Relaxed structures: Ba2Lu2O5

Hydrostatic pressure was applied to Ba2Lu2O5. The atoms and the lattice relaxed at each pressure.

Ba2Lu2O5 (P4/mmm), relaxed in PBEsol+D3(BJ) (GPAW):
{"group": "P4/mmm", "cell": {"a": 4.271, "c": 8.186}, "sites": [["Ba", "1a", 0, 0, 0], ["Ba", "1b", 0, 0, 0.5], ["Lu", "2h", 0.5, 0.5, 0.2489], ["O", "1c", 0.5, 0.5, 0], ["O", "4i", 0, 0.5, 0.2886]]}

Ba2Lu2O5 (P4/mmm), relaxed in r2SCAN+SOC (our DFT code):
{"group": "P4/mmm", "cell": {"a": 4.305, "c": 8.326}, "sites": [["Ba", "1a", 0, 0, 0], ["Ba", "1b", 0, 0, 0.5], ["Lu", "2h", 0.5, 0.5, 0.2464], ["O", "1c", 0.5, 0.5, 0], ["O", "4i", 0, 0.5, 0.2867]]}

Ba2Lu2O5 (P4/mmm), relaxed in r2SCAN-L (VASP):
{"group": "P4/mmm", "cell": {"a": 4.315, "c": 8.337}, "sites": [["Ba", "1a", 0, 0, 0], ["Ba", "1b", 0, 0, 0.5], ["Lu", "2h", 0.5, 0.5, 0.2474], ["O", "1c", 0.5, 0.5, 0], ["O", "4i", 0, 0.5, 0.2879]]}

Ba2Lu2O5 (P4/mmm), relaxed in vdW-DF-cx (SIESTA):
{"group": "P4/mmm", "cell": {"a": 4.304, "c": 8.25}, "sites": [["Ba", "1a", 0, 0, 0], ["Ba", "1b", 0, 0, 0.5], ["Lu", "2h", 0.5, 0.5, 0.2485], ["O", "1c", 0.5, 0.5, 0], ["O", "4i", 0, 0.5, 0.288]]}

Ba2Lu2O5 (P4/mmm), at 4 GPa, relaxed in r2SCAN (our DFT code):
{"group": "P4/mmm", "cell": {"a": 4.273, "c": 8.16}, "sites": [["Ba", "1a", 0, 0, 0], ["Ba", "1b", 0, 0, 0.5], ["Lu", "2h", 0.5, 0.5, 0.2492], ["O", "1c", 0.5, 0.5, 0], ["O", "4i", 0, 0.5, 0.2878]]}

Ba2Lu2O5 (P4/mmm), at 4 GPa, relaxed in PBEsol (our DFT code):
{"group": "P4/mmm", "cell": {"a": 4.247, "c": 8.083}, "sites": [["Ba", "1a", 0, 0, 0], ["Ba", "1b", 0, 0, 0.5], ["Lu", "2h", 0.5, 0.5, 0.2505], ["O", "1c", 0.5, 0.5, 0], ["O", "4i", 0, 0.5, 0.2895]]}

Ba2Lu2O5 (P4/mmm), at 4 GPa, relaxed in PBEsol+D3(BJ) (GPAW):
{"group": "P4/mmm", "cell": {"a": 4.24, "c": 8.016}, "sites": [["Ba", "1a", 0, 0, 0], ["Ba", "1b", 0, 0, 0.5], ["Lu", "2h", 0.5, 0.5, 0.2517], ["O", "1c", 0.5, 0.5, 0], ["O", "4i", 0, 0.5, 0.2892]]}

Ba2Lu2O5 (P4/mmm), at 4 GPa, relaxed in r2SCAN+SOC (our DFT code):
{"group": "P4/mmm", "cell": {"a": 4.27, "c": 8.157}, "sites": [["Ba", "1a", 0, 0, 0], ["Ba", "1b", 0, 0, 0.5], ["Lu", "2h", 0.5, 0.5, 0.2491], ["O", "1c", 0.5, 0.5, 0], ["O", "4i", 0, 0.5, 0.2876]]}

Ba2Lu2O5 (P4/mmm), at 4 GPa, relaxed in r2SCAN-L (VASP):
{"group": "P4/mmm", "cell": {"a": 4.282, "c": 8.147}, "sites": [["Ba", "1a", 0, 0, 0], ["Ba", "1b", 0, 0, 0.5], ["Lu", "2h", 0.5, 0.5, 0.2505], ["O", "1c", 0.5, 0.5, 0], ["O", "4i", 0, 0.5, 0.2889]]}

Ba2Lu2O5 (P4/mmm), at 4 GPa, relaxed in vdW-DF-cx (SIESTA):
{"group": "P4/mmm", "cell": {"a": 4.27, "c": 8.08}, "sites": [["Ba", "1a", 0, 0, 0], ["Ba", "1b", 0, 0, 0.5], ["Lu", "2h", 0.5, 0.5, 0.2512], ["O", "1c", 0.5, 0.5, 0], ["O", "4i", 0, 0.5, 0.2886]]}

Ba2Lu2O5 (P4/mmm), at 8 GPa, relaxed in r2SCAN (our DFT code):
{"group": "P4/mmm", "cell": {"a": 4.244, "c": 8.006}, "sites": [["Ba", "1a", 0, 0, 0], ["Ba", "1b", 0, 0, 0.5], ["Lu", "2h", 0.5, 0.5, 0.2517], ["O", "1c", 0.5, 0.5, 0], ["O", "4i", 0, 0.5, 0.2883]]}

Ba2Lu2O5 (P4/mmm), at 8 GPa, relaxed in PBEsol (our DFT code):
{"group": "P4/mmm", "cell": {"a": 4.22, "c": 7.924}, "sites": [["Ba", "1a", 0, 0, 0], ["Ba", "1b", 0, 0, 0.5], ["Lu", "2h", 0.5, 0.5, 0.2531], ["O", "1c", 0.5, 0.5, 0], ["O", "4i", 0, 0.5, 0.2899]]}

Ba2Lu2O5 (P4/mmm), at 8 GPa, relaxed in PBEsol+D3(BJ) (GPAW):
{"group": "P4/mmm", "cell": {"a": 4.215, "c": 7.86}, "sites": [["Ba", "1a", 0, 0, 0], ["Ba", "1b", 0, 0, 0.5], ["Lu", "2h", 0.5, 0.5, 0.2543], ["O", "1c", 0.5, 0.5, 0], ["O", "4i", 0, 0.5, 0.2894]]}

Ba2Lu2O5 (P4/mmm), at 8 GPa, relaxed in r2SCAN+SOC (our DFT code):
{"group": "P4/mmm", "cell": {"a": 4.242, "c": 8.002}, "sites": [["Ba", "1a", 0, 0, 0], ["Ba", "1b", 0, 0, 0.5], ["Lu", "2h", 0.5, 0.5, 0.2516], ["O", "1c", 0.5, 0.5, 0], ["O", "4i", 0, 0.5, 0.2881]]}

Ba2Lu2O5 (P4/mmm), at 8 GPa, relaxed in r2SCAN-L (VASP):
{"group": "P4/mmm", "cell": {"a": 4.251, "c": 8.002}, "sites": [["Ba", "1a", 0, 0, 0], ["Ba", "1b", 0, 0, 0.5], ["Lu", "2h", 0.5, 0.5, 0.2526], ["O", "1c", 0.5, 0.5, 0], ["O", "4i", 0, 0.5, 0.2892]]}

Ba2Lu2O5 (P4/mmm), at 8 GPa, relaxed in vdW-DF-cx (SIESTA):
{"group": "P4/mmm", "cell": {"a": 4.243, "c": 7.926}, "sites": [["Ba", "1a", 0, 0, 0], ["Ba", "1b", 0, 0, 0.5], ["Lu", "2h", 0.5, 0.5, 0.2537], ["O", "1c", 0.5, 0.5, 0], ["O", "4i", 0, 0.5, 0.2888]]}

Ba2Lu2O5 (P4/mmm), at 12 GPa, relaxed in r2SCAN (our DFT code):
{"group": "P4/mmm", "cell": {"a": 4.221, "c": 7.861}, "sites": [["Ba", "1a", 0, 0, 0], ["Ba", "1b", 0, 0, 0.5], ["Lu", "2h", 0.5, 0.5, 0.2542], ["O", "1c", 0.5, 0.5, 0], ["O", "4i", 0, 0.5, 0.2886]]}

Ba2Lu2O5 (P4/mmm), at 12 GPa, relaxed in PBEsol (our DFT code):
{"group": "P4/mmm", "cell": {"a": 4.198, "c": 7.775}, "sites": [["Ba", "1a", 0, 0, 0], ["Ba", "1b", 0, 0, 0.5], ["Lu", "2h", 0.5, 0.5, 0.2558], ["O", "1c", 0.5, 0.5, 0], ["O", "4i", 0, 0.5, 0.29]]}

Ba2Lu2O5 (P4/mmm), at 12 GPa, relaxed in PBEsol+D3(BJ) (GPAW):
{"group": "P4/mmm", "cell": {"a": 4.194, "c": 7.713}, "sites": [["Ba", "1a", 0, 0, 0], ["Ba", "1b", 0, 0, 0.5], ["Lu", "2h", 0.5, 0.5, 0.2571], ["O", "1c", 0.5, 0.5, 0], ["O", "4i", 0, 0.5, 0.2893]]}

Ba2Lu2O5 (P4/mmm), at 12 GPa, relaxed in r2SCAN+SOC (our DFT code):
{"group": "P4/mmm", "cell": {"a": 4.218, "c": 7.857}, "sites": [["Ba", "1a", 0, 0, 0], ["Ba", "1b", 0, 0, 0.5], ["Lu", "2h", 0.5, 0.5, 0.2541], ["O", "1c", 0.5, 0.5, 0], ["O", "4i", 0, 0.5, 0.2883]]}

Ba2Lu2O5 (P4/mmm), at 12 GPa, relaxed in r2SCAN-L (VASP):
{"group": "P4/mmm", "cell": {"a": 4.229, "c": 7.841}, "sites": [["Ba", "1a", 0, 0, 0], ["Ba", "1b", 0, 0, 0.5], ["Lu", "2h", 0.5, 0.5, 0.2557], ["O", "1c", 0.5, 0.5, 0], ["O", "4i", 0, 0.5, 0.2895]]}

Ba2Lu2O5 (P4/mmm), at 12 GPa, relaxed in vdW-DF-cx (SIESTA):
{"group": "P4/mmm", "cell": {"a": 4.22, "c": 7.783}, "sites": [["Ba", "1a", 0, 0, 0], ["Ba", "1b", 0, 0, 0.5], ["Lu", "2h", 0.5, 0.5, 0.2563], ["O", "1c", 0.5, 0.5, 0], ["O", "4i", 0, 0.5, 0.2888]]}
